Relaxed structures: Fe3Ir

Superlattices of Fe3Ir and Fe3Ru were built with (0001) interfaces. Each has n planes of Ir and then n of Ru, and n was varied. Each stands free: its atoms and lattice relaxed, so the two kinds of layer share one in-plane lattice. The two pure crystals are given unstrained, in the same structure.

Fe6RuIr (P-6m2), 1 + 1 superlattice, relaxed in PBEsol (VASP):
{"group": "P-6m2", "cell": {"a": 5.024, "c": 3.957}, "sites": [["Fe", "3j", 0.1595, 0.319, 0], ["Fe", "3k", 0.3215, 0.1607, 0.5], ["Ir", "1d", "1/3", "2/3", 0.5], ["Ru", "1e", "2/3", "1/3", 0]]}

Fe6RuIr (P-3m1), 2 + 2 superlattice, relaxed in PBEsol (VASP):
{"group": "P-3m1", "cell": {"a": 5.029, "c": 7.903}, "sites": [["Fe", "6i", 0.1601, 0.3203, 0.376], ["Fe", "6i", 0.1603, 0.3205, 0.8741], ["Ir", "2d", "1/3", "2/3", 0.1262], ["Ru", "2d", "1/3", "2/3", 0.6238]]}

Fe3Ru (P63/mmc), relaxed in PBEsol (VASP):
{"group": "P6_3/mmc", "cell": {"a": 5.007, "c": 3.948}, "sites": [["Fe", "6h", 0.161, 0.322, 0.25], ["Ru", "2d", "1/3", "2/3", 0.75]]}
